Relaxed structures: Sc2RuPd

In Sc2RuPd, a fraction x of the Ru atoms was replaced by Fe. Every composition used one cell of 16 atoms with 4 of these sites, and the atoms and the lattice relaxed.

Sc8FeRu3Pd4 (I4/mmm), relaxed in PBEsol (VASP):
{"group": "I4/mmm", "cell": {"a": 6.43, "c": 12.692}, "sites": [["Fe", "2b", 0, 0, 0.5], ["Pd", "4d", 0, 0.5, 0.25], ["Pd", "4e", 0, 0, 0.2493], ["Ru", "2a", 0, 0, 0], ["Ru", "4c", 0, 0.5, 0], ["Sc", "16m", 0.2478, 0.2478, 0.3813]]}

Sc4FeRuPd2 (P4/mmm), relaxed in r2SCAN (VASP):
{"group": "P4/mmm", "cell": {"a": 4.576, "c": 6.389}, "sites": [["Fe", "1a", 0, 0, 0], ["Pd", "1b", 0, 0, 0.5], ["Pd", "1d", 0.5, 0.5, 0.5], ["Ru", "1c", 0.5, 0.5, 0], ["Sc", "4i", 0, 0.5, 0.2356]]}

Sc4FeRuPd2 (P4/mmm), relaxed in PBEsol (VASP):
{"group": "P4/mmm", "cell": {"a": 4.527, "c": 6.333}, "sites": [["Fe", "1a", 0, 0, 0], ["Pd", "1b", 0, 0, 0.5], ["Pd", "1d", 0.5, 0.5, 0.5], ["Ru", "1c", 0.5, 0.5, 0], ["Sc", "4i", 0, 0.5, 0.2359]]}

Sc8Fe3RuPd4 (I4/mmm), relaxed in PBEsol (VASP):
{"group": "I4/mmm", "cell": {"a": 6.366, "c": 12.651}, "sites": [["Fe", "2a", 0, 0, 0], ["Fe", "4c", 0, 0.5, 0], ["Pd", "4d", 0, 0.5, 0.25], ["Pd", "4e", 0, 0, 0.2509], ["Ru", "2b", 0, 0, 0.5], ["Sc", "16m", 0.2476, 0.2476, 0.117]]}

Sc2FePd (P4/mmm), relaxed in PBEsol (VASP):
{"group": "P4/mmm", "cell": {"a": 3.163, "c": 6.323}, "sites": [["Fe", "1c", 0.5, 0.5, 0], ["Pd", "1d", 0.5, 0.5, 0.5], ["Sc", "2g", 0, 0, 0.232]]}
